Relaxed structures: MgZnSnO4

In MgZnSnO4, a fraction x of the Sn atoms was replaced by Si. Every composition used one cell of 14 atoms with 2 of these sites, and the atoms and the lattice relaxed.

Mg2Zn2SnSiO8 (C2/m), relaxed in PBEsol (VASP):
{"group": "C2/m", "cell": {"a": 10.402, "b": 5.907, "c": 5.968, "beta": 124.35}, "sites": [["Mg", "4i", 0.1396, 0, 0.396], ["O", "4i", 0.2088, 0.5, 0.7111], ["O", "4i", 0.2341, 0.5, 0.2123], ["O", "8j", 0.0021, 0.2782, 0.2764], ["Si", "2d", 0, 0.5, 0.5], ["Sn", "2b", 0, 0.5, 0], ["Zn", "4e", 0.25, 0.25, 0]]}

MgZnSiO4 (Imma), relaxed in r2SCAN (VASP):
{"group": "Imma", "cell": {"a": 5.625, "b": 5.755, "c": 8.48}, "sites": [["Mg", "4e", 0, 0.25, 0.8905], ["O", "8h", 0, 0.0357, 0.2482], ["O", "8i", 0.2457, 0.25, 0.4558], ["Si", "4c", 0.25, 0.25, 0.25], ["Zn", "4b", 0, 0, 0.5]]}
